Relaxed structures: Ag3In2Sn

A uniaxial stress strained Ag3In2Sn along [100]. Positive strain is tensile. The atoms and the rest of the lattice relaxed, so that the only stress is the imposed one.

Ag3In2Sn (P4/mmm), relaxed in PBEsol (VASP):
{"group": "P4/mmm", "cell": {"a": 3.093, "c": 12.648}, "sites": [["Ag", "1d", 0.5, 0.5, 0.5], ["Ag", "2h", 0.5, 0.5, 0.1745], ["In", "2g", 0, 0, 0.3367], ["Sn", "1a", 0, 0, 0]]}

Ag3In2Sn (P4/mmm), relaxed in LDA (CP2K):
{"group": "P4/mmm", "cell": {"a": 3.063, "c": 12.569}, "sites": [["Ag", "1d", 0.5, 0.5, 0.5], ["Ag", "2h", 0.5, 0.5, 0.176], ["In", "2g", 0, 0, 0.3371], ["Sn", "1a", 0, 0, 0]]}

Ag3In2Sn (P4/mmm), +0.75% uniaxial strain along [100], relaxed in r2SCAN (VASP):
{"group": "Pmmm", "cell": {"a": 3.1, "b": 3.138, "c": 12.903}, "sites": [["Ag", "1h", 0.5, 0.5, 0.5], ["Ag", "2t", 0.5, 0.5, 0.1751], ["In", "2q", 0, 0, 0.3369], ["Sn", "1a", 0, 0, 0]]}

Ag3In2Sn (P4/mmm), +0.75% uniaxial strain along [100], relaxed in PBEsol (VASP):
{"group": "Pmmm", "cell": {"a": 3.079, "b": 3.117, "c": 12.633}, "sites": [["Ag", "1h", 0.5, 0.5, 0.5], ["Ag", "2t", 0.5, 0.5, 0.1745], ["In", "2q", 0, 0, 0.3367], ["Sn", "1a", 0, 0, 0]]}

Ag3In2Sn (P4/mmm), +0.75% uniaxial strain along [100], relaxed in LDA (CP2K):
{"group": "Pmmm", "cell": {"a": 3.05, "b": 3.086, "c": 12.546}, "sites": [["Ag", "1h", 0.5, 0.5, 0.5], ["Ag", "2t", 0.5, 0.5, 0.176], ["In", "2q", 0, 0, 0.3372], ["Sn", "1a", 0, 0, 0]]}

Ag3In2Sn (P4/mmm), +1.5% uniaxial strain along [100], relaxed in r2SCAN (VASP):
{"group": "Pmmm", "cell": {"a": 3.091, "b": 3.161, "c": 12.874}, "sites": [["Ag", "1h", 0.5, 0.5, 0.5], ["Ag", "2t", 0.5, 0.5, 0.1751], ["In", "2q", 0, 0, 0.337], ["Sn", "1a", 0, 0, 0]]}

Ag3In2Sn (P4/mmm), +1.5% uniaxial strain along [100], relaxed in PBEsol (VASP):
{"group": "Pmmm", "cell": {"a": 3.067, "b": 3.14, "c": 12.61}, "sites": [["Ag", "1h", 0.5, 0.5, 0.5], ["Ag", "2t", 0.5, 0.5, 0.1744], ["In", "2q", 0, 0, 0.3367], ["Sn", "1a", 0, 0, 0]]}

Ag3In2Sn (P4/mmm), +1.5% uniaxial strain along [100], relaxed in LDA (CP2K):
{"group": "Pmmm", "cell": {"a": 3.038, "b": 3.109, "c": 12.516}, "sites": [["Ag", "1h", 0.5, 0.5, 0.5], ["Ag", "2t", 0.5, 0.5, 0.176], ["In", "2q", 0, 0, 0.3372], ["Sn", "1a", 0, 0, 0]]}

Ag3In2Sn (P4/mmm), +2.25% uniaxial strain along [100], relaxed in r2SCAN (VASP) (doubtful):
{"group": "Pmmm", "cell": {"a": 3.082, "b": 3.185, "c": 12.84}, "sites": [["Ag", "1h", 0.5, 0.5, 0.5], ["Ag", "2t", 0.5, 0.5, 0.175], ["In", "2q", 0, 0, 0.3371], ["Sn", "1a", 0, 0, 0]]}

Ag3In2Sn (P4/mmm), +2.25% uniaxial strain along [100], relaxed in PBEsol (VASP):
{"group": "Pmmm", "cell": {"a": 3.057, "b": 3.163, "c": 12.574}, "sites": [["Ag", "1h", 0.5, 0.5, 0.5], ["Ag", "2t", 0.5, 0.5, 0.1743], ["In", "2q", 0, 0, 0.3368], ["Sn", "1a", 0, 0, 0]]}

Ag3In2Sn (P4/mmm), +2.25% uniaxial strain along [100], relaxed in LDA (CP2K):
{"group": "Pmmm", "cell": {"a": 3.028, "b": 3.132, "c": 12.479}, "sites": [["Ag", "1h", 0.5, 0.5, 0.5], ["Ag", "2t", 0.5, 0.5, 0.1759], ["In", "2q", 0, 0, 0.3372], ["Sn", "1a", 0, 0, 0]]}

Ag3In2Sn (P4/mmm), +2.25% uniaxial strain along [100], other dimensions held, relaxed in r2SCAN (VASP):
{"group": "Pmmm", "cell": {"a": 3.115, "b": 3.185, "c": 12.92}, "sites": [["Ag", "1h", 0.5, 0.5, 0.5], ["Ag", "2t", 0.5, 0.5, 0.1751], ["In", "2q", 0, 0, 0.337], ["Sn", "1a", 0, 0, 0]]}

Ag3In2Sn (P4/mmm), +2.25% uniaxial strain along [100], other dimensions held, relaxed in PBEsol (VASP):
{"group": "Pmmm", "cell": {"a": 3.094, "b": 3.163, "c": 12.644}, "sites": [["Ag", "1h", 0.5, 0.5, 0.5], ["Ag", "2t", 0.5, 0.5, 0.1744], ["In", "2q", 0, 0, 0.3367], ["Sn", "1a", 0, 0, 0]]}

Ag3In2Sn (P4/mmm), +2.25% uniaxial strain along [100], other dimensions held, relaxed in LDA (CP2K):
{"group": "Pmmm", "cell": {"a": 3.063, "b": 3.132, "c": 12.568}, "sites": [["Ag", "1h", 0.5, 0.5, 0.5], ["Ag", "2t", 0.5, 0.5, 0.1762], ["In", "2q", 0, 0, 0.3372], ["Sn", "1a", 0, 0, 0]]}
